Ag2GaAlSe2S2 (P-4)

This crystal was modelled from Ag2GaAlSe4 (I-4; itself made from AgGaSe2 by substitution) by making a 2 + 2 superlattice of Se and S (001) planes.

How was it computed?
PBEsol: plane-wave DFT (VASP), gave the structure
HSE06@PBE: hybrid DFT (GPAW), at the PBEsol geometry
PET-OMAD-S: machine-learned potential, relaxed for itself

Computing times, on virtual CPUs of a shared server
Method | k-points | One run
PBEsol (VASP) | 4×4×2 | not given
HSE06@PBE (GPAW) | 2×2×1 | 56 s on 4 CPUs
PET-OMAD-S | n/a | under 1 s on 1 CPU
One run is the wall time to compute the 16-atom cell from scratch, at fixed geometry with those k-points, plus any analysis of its bands, orbitals and charges, which differs between methods.

The formation energy's elemental references include the S8 molecule.

Where are the atoms?
Tetragonal, P-4 (No. 81), with a = 5.775 Å, c = 10.757 Å
Al 2g (1/2, 0, 0.2617)
Ga 1d (1/2, 1/2, 1/2), 1a (0, 0, 0)
S 4h (0.289, 0.246, 0.3817)
Se 4h (0.752, 0.227, 0.1337)
Ag 2g (0, 1/2, 0.2735), 1b (0, 0, 1/2), 1c (1/2, 1/2, 0)

Al has 2 S at 2.28 and 2 Se at 2.39 Å.

What does the calculation predict?
Property | Method and value
Band gap (eV) | PBEsol gives 1.05, HSE06@PBE gives 2.23
Formation energy (eV/atom) | PBEsol gives −0.560, PET-OMAD-S gives −0.559
Volume per atom (Å³) | PBEsol gives 22.42, PET-OMAD-S gives 22.43
Bulk modulus (GPa) | PET-OMAD-S gives 63
Harmonic-mean electron mass (m_e) | PBEsol gives 0.129
Harmonic-mean hole mass (m_e) | PBEsol gives 0.39

In PBEsol the gap is direct in this ordered cell; the valence edge is mainly Ag d, Se p and S p.

What is known of its stability?
At 0 K, PET-OMAD-S finds no imaginary vibration in a supercell of 64 atoms.